Computed properties of Cd3SO6 (P21/m)

Cd3SO6 was derived from Pb3SO6 (P21/m) by replacing Pb by Cd.

rev-vdW-DF2: plane-wave DFT (VASP), gave the structure
HSE06@PBE: hybrid DFT (GPAW), at the rev-vdW-DF2 geometry
mBJ: DFT with a model potential (VASP), at the rev-vdW-DF2 geometry

Computing times, on virtual CPUs of a shared server
Method | k-points | One run
rev-vdW-DF2 (VASP) | 3×4×3 | not given
mBJ (VASP) | 3×4×3 | not given
HSE06@PBE (GPAW) | 2×2×2 | 6.7 min on 6 CPUs
One run is the wall time to compute the 20-atom cell from scratch, at fixed geometry with those k-points, plus any analysis of its bands, orbitals and charges, which differs between methods.

An atom moved by 0.9 Å as the cell relaxed, so its bonds may not be those that it was built with. A machine-learned potential finds that this structure, once disturbed, distorts and gains at least 16 meV per atom. The formation energy's elemental references include the S8 molecule.

Monoclinic, P21/m (No. 11), with a = 6.421 Å, b = 5.866 Å, c = 7.169 Å, β = 102.0°
O 4f (0.721, 0.015, 0.422), 2e (0.053, 1/4, 0.211), 2e (0.037, 1/4, 0.873), 4f (0.327, 0.044, 0.086)
S 2e (0.181, 1/4, 0.061)
Cd 2e (0.677, 1/4, 0.161), 2e (0.538, 1/4, 0.591), 2e (0.021, 1/4, 0.551)

S has 4 O at 1.47 to 1.52 Å.

Band gap (eV): rev-vdW-DF2 gives 0.21, HSE06@PBE gives 1.62, mBJ gives 2.12
Formation energy (eV/atom): rev-vdW-DF2 gives −1.295
Volume per atom (Å³): rev-vdW-DF2 gives 13.20
Harmonic-mean electron mass (m_e): mBJ gives 0.401

The rev-vdW-DF2 gap is so narrow that the bands may be crossed or inverted.